Relaxed structures: La4PSbBi2

In La4PSbBi2, a fraction x of the La atoms was replaced by Y. Every composition used one cell of 8 atoms with 4 of these sites, and the atoms and the lattice relaxed.

La4PSbBi2 (P2/m), relaxed in PBEsol:
{"group": "P2/m", "cell": {"a": 7.817, "b": 4.495, "c": 7.847, "beta": 109.25}, "sites": [["Bi", "1a", 0, 0, 0], ["Bi", "1e", 0.5, 0.5, 0], ["La", "2m", 0.2563, 0, 0.7374], ["La", "2n", 0.2665, 0.5, 0.2695], ["P", "1g", 0.5, 0, 0.5], ["Sb", "1f", 0, 0.5, 0.5]]}

La4PSbBi2 (P2/m), relaxed in r2SCAN+D3(BJ):
{"group": "P2/m", "cell": {"a": 7.904, "b": 4.551, "c": 7.923, "beta": 109.32}, "sites": [["Bi", "1a", 0, 0, 0], ["Bi", "1e", 0.5, 0.5, 0], ["La", "2m", 0.2561, 0, 0.7385], ["La", "2n", 0.265, 0.5, 0.2677], ["P", "1g", 0.5, 0, 0.5], ["Sb", "1f", 0, 0.5, 0.5]]}

La4PSbBi2 (P2/m), relaxed in HSE06:
{"group": "P2/m", "cell": {"a": 7.911, "b": 4.552, "c": 7.932, "beta": 109.3}, "sites": [["Bi", "1a", 0, 0, 0], ["Bi", "1e", 0.5, 0.5, 0], ["La", "2m", 0.2561, 0, 0.7383], ["La", "2n", 0.2652, 0.5, 0.2678], ["P", "1g", 0.5, 0, 0.5], ["Sb", "1f", 0, 0.5, 0.5]]}

La4PSbBi2 (P2/m), relaxed in HISS:
{"group": "P2/m", "cell": {"a": 7.92, "b": 4.561, "c": 7.938, "beta": 109.32}, "sites": [["Bi", "1a", 0, 0, 0], ["Bi", "1e", 0.5, 0.5, 0], ["La", "2m", 0.2561, 0, 0.7386], ["La", "2n", 0.2647, 0.5, 0.2672], ["P", "1g", 0.5, 0, 0.5], ["Sb", "1f", 0, 0.5, 0.5]]}

La3YPSbBi2 (Pm), relaxed in PBEsol:
{"group": "Pm", "cell": {"a": 7.722, "b": 4.431, "c": 7.759, "beta": 109.47}, "sites": [["Bi", "1a", 0.005, 0, 0.9952], ["Bi", "1b", 0.4901, 0.5, 0.9918], ["La", "1a", 0.7453, 0, 0.2613], ["La", "1b", 0.2658, 0.5, 0.2719], ["La", "1b", 0.7318, 0.5, 0.7317], ["P", "1a", 0.4957, 0, 0.5042], ["Sb", "1b", 0.0082, 0.5, 0.5095], ["Y", "1a", 0.258, 0, 0.7345]]}

La3YPSbBi2 (Pm), relaxed in r2SCAN+D3(BJ):
{"group": "Pm", "cell": {"a": 7.807, "b": 4.482, "c": 7.829, "beta": 109.56}, "sites": [["Bi", "1a", 0.0046, 0, 0.9954], ["Bi", "1b", 0.4905, 0.5, 0.9915], ["La", "1a", 0.7458, 0, 0.26], ["La", "1b", 0.2649, 0.5, 0.2702], ["La", "1b", 0.7331, 0.5, 0.7329], ["P", "1a", 0.4954, 0, 0.5043], ["Sb", "1b", 0.0085, 0.5, 0.5094], ["Y", "1a", 0.2572, 0, 0.7363]]}

La3YPSbBi2 (Pm), relaxed in HSE06:
{"group": "Pm", "cell": {"a": 7.819, "b": 4.485, "c": 7.842, "beta": 109.54}, "sites": [["Bi", "1a", 0.0049, 0, 0.9953], ["Bi", "1b", 0.4901, 0.5, 0.9917], ["La", "1a", 0.7459, 0, 0.2597], ["La", "1b", 0.265, 0.5, 0.2706], ["La", "1b", 0.7327, 0.5, 0.733], ["P", "1a", 0.4957, 0, 0.5042], ["Sb", "1b", 0.0082, 0.5, 0.5095], ["Y", "1a", 0.2574, 0, 0.7359]]}

La2Y2PSbBi2 (P2/m), relaxed in PBEsol:
{"group": "P2/m", "cell": {"a": 7.634, "b": 4.367, "c": 7.677, "beta": 109.59}, "sites": [["Bi", "1a", 0, 0, 0], ["Bi", "1e", 0.5, 0.5, 0], ["La", "2n", 0.2674, 0.5, 0.2704], ["P", "1g", 0.5, 0, 0.5], ["Sb", "1f", 0, 0.5, 0.5], ["Y", "2m", 0.2558, 0, 0.7363]]}

La2Y2PSbBi2 (P2/m), relaxed in r2SCAN+D3(BJ):
{"group": "P2/m", "cell": {"a": 7.717, "b": 4.414, "c": 7.742, "beta": 109.72}, "sites": [["Bi", "1a", 0, 0, 0], ["Bi", "1e", 0.5, 0.5, 0], ["La", "2n", 0.2666, 0.5, 0.2693], ["P", "1g", 0.5, 0, 0.5], ["Sb", "1f", 0, 0.5, 0.5], ["Y", "2m", 0.2547, 0, 0.7385]]}

La2Y2PSbBi2 (P2/m), relaxed in HSE06:
{"group": "P2/m", "cell": {"a": 7.735, "b": 4.418, "c": 7.76, "beta": 109.71}, "sites": [["Bi", "1a", 0, 0, 0], ["Bi", "1e", 0.5, 0.5, 0], ["La", "2n", 0.2668, 0.5, 0.2694], ["P", "1g", 0.5, 0, 0.5], ["Sb", "1f", 0, 0.5, 0.5], ["Y", "2m", 0.2548, 0, 0.7385]]}

La2Y2PSbBi2 (P2/m), relaxed in HISS:
{"group": "P2/m", "cell": {"a": 7.745, "b": 4.426, "c": 7.764, "beta": 109.79}, "sites": [["Bi", "1a", 0, 0, 0], ["Bi", "1e", 0.5, 0.5, 0], ["La", "2n", 0.2664, 0.5, 0.2689], ["P", "1g", 0.5, 0, 0.5], ["Sb", "1f", 0, 0.5, 0.5], ["Y", "2m", 0.2546, 0, 0.7392]]}

LaY3PSbBi2 (Pm), relaxed in PBEsol:
{"group": "Pm", "cell": {"a": 7.514, "b": 4.306, "c": 7.563, "beta": 109.39}, "sites": [["Bi", "1a", 0.0105, 0, 0.0101], ["Bi", "1b", 0.4937, 0.5, 0.0034], ["La", "1b", 0.7336, 0.5, 0.7309], ["P", "1a", 0.4928, 0, 0.493], ["Sb", "1b", 0.0031, 0.5, 0.4943], ["Y", "1a", 0.2555, 0, 0.7321], ["Y", "1a", 0.741, 0, 0.2624], ["Y", "1b", 0.2699, 0.5, 0.274]]}

LaY3PSbBi2 (Pm), relaxed in r2SCAN+D3(BJ):
{"group": "Pm", "cell": {"a": 7.588, "b": 4.352, "c": 7.619, "beta": 109.49}, "sites": [["Bi", "1a", 0.0101, 0, 0.0099], ["Bi", "1b", 0.4943, 0.5, 0.0039], ["La", "1b", 0.7344, 0.5, 0.732], ["P", "1a", 0.4923, 0, 0.4927], ["Sb", "1b", 0.0037, 0.5, 0.4947], ["Y", "1a", 0.2551, 0, 0.7343], ["Y", "1a", 0.7421, 0, 0.2609], ["Y", "1b", 0.2681, 0.5, 0.2716]]}

LaY3PSbBi2 (Pm), relaxed in HSE06:
{"group": "Pm", "cell": {"a": 7.611, "b": 4.357, "c": 7.636, "beta": 109.46}, "sites": [["Bi", "1a", 0.0102, 0, 0.01], ["Bi", "1b", 0.4939, 0.5, 0.0037], ["La", "1b", 0.7344, 0.5, 0.7321], ["P", "1a", 0.4927, 0, 0.4931], ["Sb", "1b", 0.0034, 0.5, 0.4944], ["Y", "1a", 0.2548, 0, 0.7343], ["Y", "1a", 0.742, 0, 0.2604], ["Y", "1b", 0.2685, 0.5, 0.272]]}

Y4PSbBi2 (P2/m), relaxed in PBEsol:
{"group": "P2/m", "cell": {"a": 7.4, "b": 4.247, "c": 7.452, "beta": 109.11}, "sites": [["Bi", "1a", 0, 0, 0], ["Bi", "1e", 0.5, 0.5, 0], ["P", "1g", 0.5, 0, 0.5], ["Sb", "1f", 0, 0.5, 0.5], ["Y", "2m", 0.2578, 0, 0.7345], ["Y", "2n", 0.2694, 0.5, 0.273]]}

Y4PSbBi2 (P2/m), relaxed in r2SCAN+D3(BJ):
{"group": "P2/m", "cell": {"a": 7.465, "b": 4.293, "c": 7.5, "beta": 109.23}, "sites": [["Bi", "1a", 0, 0, 0], ["Bi", "1e", 0.5, 0.5, 0], ["P", "1g", 0.5, 0, 0.5], ["Sb", "1f", 0, 0.5, 0.5], ["Y", "2m", 0.2573, 0, 0.736], ["Y", "2n", 0.2675, 0.5, 0.2707]]}

Y4PSbBi2 (P2/m), relaxed in HSE06:
{"group": "P2/m", "cell": {"a": 7.493, "b": 4.298, "c": 7.521, "beta": 109.17}, "sites": [["Bi", "1a", 0, 0, 0], ["Bi", "1e", 0.5, 0.5, 0], ["P", "1g", 0.5, 0, 0.5], ["Sb", "1f", 0, 0.5, 0.5], ["Y", "2m", 0.2572, 0, 0.7362], ["Y", "2n", 0.2677, 0.5, 0.2707]]}

Y4PSbBi2 (P2/m), relaxed in HISS:
{"group": "P2/m", "cell": {"a": 7.495, "b": 4.305, "c": 7.519, "beta": 109.21}, "sites": [["Bi", "1a", 0, 0, 0], ["Bi", "1e", 0.5, 0.5, 0], ["P", "1g", 0.5, 0, 0.5], ["Sb", "1f", 0, 0.5, 0.5], ["Y", "2m", 0.257, 0, 0.7368], ["Y", "2n", 0.2669, 0.5, 0.2698]]}
